Relaxed structures: ScPd6Sn2

In ScPd6Sn2, every Sn atom was replaced by Si, Ge, In or Pb. Each began in the structure of ScPd6Sn2, and the atoms and the lattice relaxed within its symmetry.

ScPd6Sn2 (P-62m), relaxed in PBEsol (our DFT code):
{"group": "P-62m", "cell": {"a": 7.46, "c": 3.059}, "sites": [["Pd", "3f", 0, 0.3609, 0], ["Pd", "3g", 0, 0.7062, 0.5], ["Sc", "1a", 0, 0, 0], ["Sn", "2d", "1/3", "2/3", 0.5]]}

ScPd6Sn2 (P-62m), relaxed in r2SCAN+rVV10 (our DFT code):
{"group": "P-62m", "cell": {"a": 7.462, "c": 3.088}, "sites": [["Pd", "3f", 0, 0.362, 0], ["Pd", "3g", 0, 0.7076, 0.5], ["Sc", "1a", 0, 0, 0], ["Sn", "2d", "1/3", "2/3", 0.5]]}

ScPd6Sn2 (P-62m), relaxed in r2SCAN-L (VASP):
{"group": "P-62m", "cell": {"a": 7.536, "c": 3.133}, "sites": [["Pd", "3f", 0, 0.3619, 0], ["Pd", "3g", 0, 0.7082, 0.5], ["Sc", "1a", 0, 0, 0], ["Sn", "2d", "1/3", "2/3", 0.5]]}

ScPd6Sn2 (P-62m), relaxed in HSE06 (our DFT code):
{"group": "P-62m", "cell": {"a": 7.454, "c": 3.137}, "sites": [["Pd", "3f", 0, 0.3648, 0], ["Pd", "3g", 0, 0.709, 0.5], ["Sc", "1a", 0, 0, 0], ["Sn", "2d", "1/3", "2/3", 0.5]]}

ScPd6Si2 (P-62m), relaxed in PBEsol (our DFT code):
{"group": "P-62m", "cell": {"a": 7.095, "c": 3.005}, "sites": [["Pd", "3f", 0, 0.3681, 0], ["Pd", "3g", 0, 0.6897, 0.5], ["Sc", "1a", 0, 0, 0], ["Si", "2d", "1/3", "2/3", 0.5]]}

ScPd6Si2 (P-62m), relaxed in r2SCAN+rVV10 (our DFT code):
{"group": "P-62m", "cell": {"a": 7.099, "c": 3.03}, "sites": [["Pd", "3f", 0, 0.3688, 0], ["Pd", "3g", 0, 0.6904, 0.5], ["Sc", "1a", 0, 0, 0], ["Si", "2d", "1/3", "2/3", 0.5]]}

ScPd6Si2 (P-62m), relaxed in r2SCAN-L (VASP):
{"group": "P-62m", "cell": {"a": 7.149, "c": 3.087}, "sites": [["Pd", "3f", 0, 0.3693, 0], ["Pd", "3g", 0, 0.6906, 0.5], ["Sc", "1a", 0, 0, 0], ["Si", "2d", "1/3", "2/3", 0.5]]}

ScPd6Si2 (P-62m), relaxed in HSE06 (our DFT code):
{"group": "P-62m", "cell": {"a": 7.074, "c": 3.086}, "sites": [["Pd", "3f", 0, 0.3702, 0], ["Pd", "3g", 0, 0.6908, 0.5], ["Sc", "1a", 0, 0, 0], ["Si", "2d", "1/3", "2/3", 0.5]]}

ScPd6Ge2 (P-62m), relaxed in PBEsol (our DFT code):
{"group": "P-62m", "cell": {"a": 7.232, "c": 2.993}, "sites": [["Ge", "2d", "1/3", "2/3", 0.5], ["Pd", "3f", 0, 0.3645, 0], ["Pd", "3g", 0, 0.6931, 0.5], ["Sc", "1a", 0, 0, 0]]}

ScPd6Ge2 (P-62m), relaxed in r2SCAN+rVV10 (our DFT code):
{"group": "P-62m", "cell": {"a": 7.232, "c": 3.024}, "sites": [["Ge", "2d", "1/3", "2/3", 0.5], ["Pd", "3f", 0, 0.3654, 0], ["Pd", "3g", 0, 0.6941, 0.5], ["Sc", "1a", 0, 0, 0]]}

ScPd6Ge2 (P-62m), relaxed in r2SCAN-L (VASP):
{"group": "P-62m", "cell": {"a": 7.3, "c": 3.076}, "sites": [["Ge", "2d", "1/3", "2/3", 0.5], ["Pd", "3f", 0, 0.3656, 0], ["Pd", "3g", 0, 0.6949, 0.5], ["Sc", "1a", 0, 0, 0]]}

ScPd6Ge2 (P-62m), relaxed in HSE06 (our DFT code):
{"group": "P-62m", "cell": {"a": 7.211, "c": 3.079}, "sites": [["Ge", "2d", "1/3", "2/3", 0.5], ["Pd", "3f", 0, 0.3674, 0], ["Pd", "3g", 0, 0.6951, 0.5], ["Sc", "1a", 0, 0, 0]]}

ScPd6In2 (P-62m), relaxed in PBEsol (our DFT code):
{"group": "P-62m", "cell": {"a": 7.528, "c": 2.976}, "sites": [["In", "2d", "1/3", "2/3", 0.5], ["Pd", "3f", 0, 0.3592, 0], ["Pd", "3g", 0, 0.7077, 0.5], ["Sc", "1a", 0, 0, 0]]}

ScPd6In2 (P-62m), relaxed in r2SCAN+rVV10 (our DFT code):
{"group": "P-62m", "cell": {"a": 7.532, "c": 3.002}, "sites": [["In", "2d", "1/3", "2/3", 0.5], ["Pd", "3f", 0, 0.3603, 0], ["Pd", "3g", 0, 0.7087, 0.5], ["Sc", "1a", 0, 0, 0]]}

ScPd6In2 (P-62m), relaxed in r2SCAN-L (VASP):
{"group": "P-62m", "cell": {"a": 7.608, "c": 3.053}, "sites": [["In", "2d", "1/3", "2/3", 0.5], ["Pd", "3f", 0, 0.3603, 0], ["Pd", "3g", 0, 0.7097, 0.5], ["Sc", "1a", 0, 0, 0]]}

ScPd6In2 (P-62m), relaxed in HSE06 (our DFT code):
{"group": "P-62m", "cell": {"a": 7.523, "c": 3.074}, "sites": [["In", "2d", "1/3", "2/3", 0.5], ["Pd", "3f", 0, 0.3631, 0], ["Pd", "3g", 0, 0.7118, 0.5], ["Sc", "1a", 0, 0, 0]]}

ScPd6Pb2 (P-62m), relaxed in PBEsol (our DFT code):
{"group": "P-62m", "cell": {"a": 7.604, "c": 3.084}, "sites": [["Pb", "2d", "1/3", "2/3", 0.5], ["Pd", "3f", 0, 0.351, 0], ["Pd", "3g", 0, 0.7115, 0.5], ["Sc", "1a", 0, 0, 0]]}

ScPd6Pb2 (P-62m), relaxed in r2SCAN+rVV10 (our DFT code):
{"group": "P-62m", "cell": {"a": 7.602, "c": 3.121}, "sites": [["Pb", "2d", "1/3", "2/3", 0.5], ["Pd", "3f", 0, 0.3522, 0], ["Pd", "3g", 0, 0.7133, 0.5], ["Sc", "1a", 0, 0, 0]]}

ScPd6Pb2 (P-62m), relaxed in r2SCAN-L (VASP):
{"group": "P-62m", "cell": {"a": 7.695, "c": 3.171}, "sites": [["Pb", "2d", "1/3", "2/3", 0.5], ["Pd", "3f", 0, 0.351, 0], ["Pd", "3g", 0, 0.7149, 0.5], ["Sc", "1a", 0, 0, 0]]}

ScPd6Pb2 (P-62m), relaxed in HSE06 (our DFT code):
{"group": "P-62m", "cell": {"a": 7.587, "c": 3.179}, "sites": [["Pb", "2d", "1/3", "2/3", 0.5], ["Pd", "3f", 0, 0.3559, 0], ["Pd", "3g", 0, 0.7148, 0.5], ["Sc", "1a", 0, 0, 0]]}

ScPd6Ge2 (P-62m), held on the lattice of ScPd6Sn2, relaxed in r2SCAN (our DFT code):
{"group": "P-62m", "cell": {"a": 7.484, "c": 3.114}, "sites": [["Ge", "2d", "1/3", "2/3", 0.5], ["Pd", "3f", 0, 0.362, 0], ["Pd", "3g", 0, 0.6909, 0.5], ["Sc", "1a", 0, 0, 0]]}

ScPd6Ge2 (P-62m), held on the lattice of ScPd6Sn2, relaxed in PBEsol (our DFT code):
{"group": "P-62m", "cell": {"a": 7.46, "c": 3.059}, "sites": [["Ge", "2d", "1/3", "2/3", 0.5], ["Pd", "3f", 0, 0.3618, 0], ["Pd", "3g", 0, 0.6902, 0.5], ["Sc", "1a", 0, 0, 0]]}

ScPd6Ge2 (P-62m), held on the lattice of ScPd6Sn2, relaxed in r2SCAN+rVV10 (our DFT code):
{"group": "P-62m", "cell": {"a": 7.462, "c": 3.088}, "sites": [["Ge", "2d", "1/3", "2/3", 0.5], ["Pd", "3f", 0, 0.3622, 0], ["Pd", "3g", 0, 0.691, 0.5], ["Sc", "1a", 0, 0, 0]]}

ScPd6Ge2 (P-62m), held on the lattice of ScPd6Sn2, relaxed in r2SCAN-L (VASP):
{"group": "P-62m", "cell": {"a": 7.536, "c": 3.133}, "sites": [["Ge", "2d", "1/3", "2/3", 0.5], ["Pd", "3f", 0, 0.3619, 0], ["Pd", "3g", 0, 0.6921, 0.5], ["Sc", "1a", 0, 0, 0]]}

ScPd6Ge2 (P-62m), held on the lattice of ScPd6Sn2, relaxed in HSE06 (our DFT code):
{"group": "P-62m", "cell": {"a": 7.454, "c": 3.137}, "sites": [["Ge", "2d", "1/3", "2/3", 0.5], ["Pd", "3f", 0, 0.3639, 0], ["Pd", "3g", 0, 0.6915, 0.5], ["Sc", "1a", 0, 0, 0]]}
